Relaxed structures: ZnGaNO

In ZnGaNO, every N atom was replaced by P or As. Each began in the structure of ZnGaNO, and the atoms and the lattice relaxed within its symmetry.

ZnGaPO (Pca21), relaxed in PBEsol:
{"group": "Pca2_1", "cell": {"a": 6.067, "b": 7.004, "c": 5.832}, "sites": [["Ga", "4a", 0.0535, 0.6535, 0.9702], ["O", "4a", 0.087, 0.1073, 0.3895], ["P", "4a", 0.0781, 0.6462, 0.3655], ["Zn", "4a", 0.1059, 0.1031, 0.0371]]}

ZnGaPO (Pca21), relaxed in HSE06:
{"group": "Pca2_1", "cell": {"a": 6.116, "b": 7.035, "c": 5.868}, "sites": [["Ga", "4a", 0.0543, 0.6529, 0.9709], ["O", "4a", 0.0852, 0.1105, 0.3905], ["P", "4a", 0.0795, 0.6449, 0.3648], ["Zn", "4a", 0.1062, 0.1028, 0.0359]]}

ZnGaAsO (Pca21), relaxed in PBEsol:
{"group": "Pca2_1", "cell": {"a": 6.164, "b": 7.165, "c": 5.943}, "sites": [["As", "4a", 0.0756, 0.6499, 0.3655], ["Ga", "4a", 0.0448, 0.6619, 0.9628], ["O", "4a", 0.0902, 0.1012, 0.39], ["Zn", "4a", 0.1108, 0.0951, 0.0439]]}

ZnGaAsO (Pca21), relaxed in r2SCAN+rVV10:
{"group": "Pca2_1", "cell": {"a": 6.154, "b": 7.145, "c": 5.952}, "sites": [["As", "4a", 0.0739, 0.6502, 0.3648], ["Ga", "4a", 0.0474, 0.661, 0.9639], ["O", "4a", 0.0878, 0.1031, 0.3897], ["Zn", "4a", 0.1125, 0.0946, 0.0438]]}

ZnGaAsO (Pca21), relaxed in HSE06:
{"group": "Pca2_1", "cell": {"a": 6.216, "b": 7.191, "c": 5.983}, "sites": [["As", "4a", 0.0772, 0.6484, 0.3648], ["Ga", "4a", 0.0464, 0.661, 0.9643], ["O", "4a", 0.088, 0.1051, 0.391], ["Zn", "4a", 0.1109, 0.096, 0.0422]]}
